Relaxed structures: HfSnS2Se2

The amount of Sb in a sheet of HfSnS2Se2 was varied, by putting it in place of one Sn atom in cells of 36 and 24 atoms. In each cell the atoms and the in-plane lattice relaxed.

A sheet of HfSnS2Se2, relaxed in rev-vdW-DF2 (CP2K):
6
Lattice="0 -6.6086 0 3.7137 0 0 0 0 16.2213" pbc="T T F"
Se 1.857 -5.499 6.471
S 0 -2.296 6.677
Hf 1.857 -3.304 8.111
Sn 0 0 8.111
S 0 -4.312 9.544
Se 1.857 -1.109 9.75

Sb substituting for Sn in a sheet of HfSnS2Se2, 16.7% Sb, relaxed in PBEsol (VASP):
36
Lattice="-10.9734 -6.5272 0 10.9734 -6.5272 0 0 0 16.2213" pbc="T T F"
Se -1.835 -11.955 6.481
Se 1.835 -11.955 6.481
Se -5.494 -5.433 6.495
Se -1.825 -5.418 6.503
Se 1.825 -5.418 6.503
Se 5.494 -5.433 6.495
S -3.673 -8.752 6.676
S 3.673 -8.752 6.676
S 0 -8.744 6.674
S -3.644 -2.243 6.711
S 0 -2.207 6.746
S 3.644 -2.243 6.711
Hf -1.843 -9.765 8.071
Hf 1.843 -9.765 8.071
Sn -7.31 -6.527 8.111
Sn -3.661 -6.527 8.111
Sn 0 -6.527 8.111
Sn 3.661 -6.527 8.111
Sn 7.31 -6.527 8.111
Hf -5.487 -3.264 8.111
Hf 5.487 -3.264 8.111
Sb 0 0 8.111
Hf -1.843 -3.289 8.15
Hf 1.843 -3.289 8.15
S -3.644 -10.812 9.51
S 0 -10.847 9.476
S 3.644 -10.812 9.51
S -3.673 -4.302 9.546
S 0 -4.31 9.547
S 3.673 -4.302 9.546
Se -5.494 -7.622 9.727
Se -1.825 -7.637 9.719
Se 1.825 -7.637 9.719
Se 5.494 -7.622 9.727
Se -1.835 -1.099 9.74
Se 1.835 -1.099 9.74

Sb substituting for Sn in a sheet of HfSnS2Se2, 16.7% Sb, relaxed in rev-vdW-DF2 (CP2K):
36
Lattice="-11.1186 -6.6325 0 11.1186 -6.6325 0 0 0 16.2213" pbc="T T F"
Se -1.872 -12.123 6.443
Se 1.872 -12.123 6.443
Se -5.569 -5.506 6.467
Se -1.849 -5.489 6.478
Se 1.849 -5.489 6.478
Se 5.569 -5.506 6.467
S -3.72 -8.919 6.663
S 0 -8.917 6.656
S 3.72 -8.919 6.663
S -3.693 -2.312 6.692
S 0 -2.286 6.717
S 3.693 -2.312 6.692
Hf -1.862 -9.935 8.071
Hf 1.862 -9.935 8.071
Sn -7.41 -6.633 8.111
Sn -3.708 -6.633 8.111
Sn 0 -6.633 8.111
Sn 3.708 -6.633 8.111
Sn 7.41 -6.633 8.111
Hf -5.559 -3.316 8.111
Hf 5.559 -3.316 8.111
Sb 0 0 8.111
Hf -1.862 -3.33 8.151
Hf 1.862 -3.33 8.151
S -3.693 -10.954 9.529
S 0 -10.979 9.504
S 3.693 -10.954 9.529
S -3.72 -4.346 9.558
S 0 -4.348 9.566
S 3.72 -4.346 9.558
Se -1.849 -7.776 9.743
Se 1.849 -7.776 9.743
Se -5.569 -7.759 9.754
Se 5.569 -7.759 9.754
Se -1.872 -1.142 9.779
Se 1.872 -1.142 9.779

Sb substituting for Sn in a sheet of HfSnS2Se2, 25% Sb, relaxed in PBEsol (VASP):
24
Lattice="-7.314 -6.5337 0 7.314 -6.5337 0 0 0 16.2213" pbc="T T F"
Se -5.485 -5.419 6.491
Se -1.831 -5.431 6.493
Se 1.831 -5.431 6.493
Se 5.485 -5.419 6.491
S -3.674 -8.771 6.69
S 0 -8.755 6.689
S 3.674 -8.771 6.69
S 0 -2.205 6.734
Hf -1.84 -9.77 8.09
Hf 1.84 -9.77 8.09
Sn -3.654 -6.534 8.111
Sn 0 -6.534 8.111
Sn 3.654 -6.534 8.111
Hf -1.84 -3.297 8.131
Hf 1.84 -3.297 8.131
Sb 0 0 8.111
S 0 -10.863 9.487
S -3.674 -4.297 9.532
S 0 -4.312 9.533
S 3.674 -4.297 9.532
Se -5.485 -7.648 9.73
Se -1.831 -7.637 9.729
Se 1.831 -7.637 9.729
Se 5.485 -7.648 9.73

Sb substituting for Sn in a sheet of HfSnS2Se2, 25% Sb, relaxed in r2SCAN (VASP):
24
Lattice="-7.395 -6.5866 0 7.395 -6.5866 0 0 0 16.2213" pbc="T T F"
Se -5.543 -5.473 6.499
Se -1.852 -5.486 6.508
Se 1.852 -5.486 6.508
Se 5.543 -5.473 6.499
S -3.711 -8.832 6.705
S 0 -8.821 6.703
S 3.711 -8.832 6.705
S 0 -2.221 6.74
Hf -1.86 -9.856 8.09
Hf 1.86 -9.856 8.09
Sn -3.694 -6.587 8.111
Sn 0 -6.587 8.111
Sn 3.694 -6.587 8.111
Hf -1.86 -3.318 8.131
Hf 1.86 -3.318 8.131
Sb 0 0 8.111
S 0 -10.952 9.481
S 0 -4.352 9.518
S -3.711 -4.342 9.517
S 3.711 -4.342 9.517
Se -5.543 -7.7 9.722
Se -1.852 -7.687 9.713
Se 1.852 -7.687 9.713
Se 5.543 -7.7 9.722

Sb substituting for Sn in a sheet of HfSnS2Se2, 25% Sb, relaxed in rev-vdW-DF2 (CP2K):
24
Lattice="-7.4143 -6.6341 0 7.4143 -6.6341 0 0 0 16.2213" pbc="T T F"
Se -5.548 -5.487 6.45
Se 5.548 -5.487 6.45
Se -1.855 -5.495 6.474
Se 1.855 -5.495 6.474
S -3.731 -8.932 6.675
S 0 -8.918 6.659
S 3.731 -8.932 6.675
S 0 -2.284 6.721
Hf -1.863 -9.927 8.071
Hf 1.863 -9.927 8.071
Sn -3.705 -6.634 8.111
Sn 0 -6.634 8.111
Sn 3.705 -6.634 8.111
Sb 0 0 8.111
Hf -1.863 -3.341 8.15
Hf 1.863 -3.341 8.15
S 0 -10.985 9.5
S -3.731 -4.336 9.547
S 3.731 -4.336 9.547
S 0 -4.351 9.562
Se -1.855 -7.773 9.747
Se 1.855 -7.773 9.747
Se -5.548 -7.781 9.772
Se 5.548 -7.781 9.772
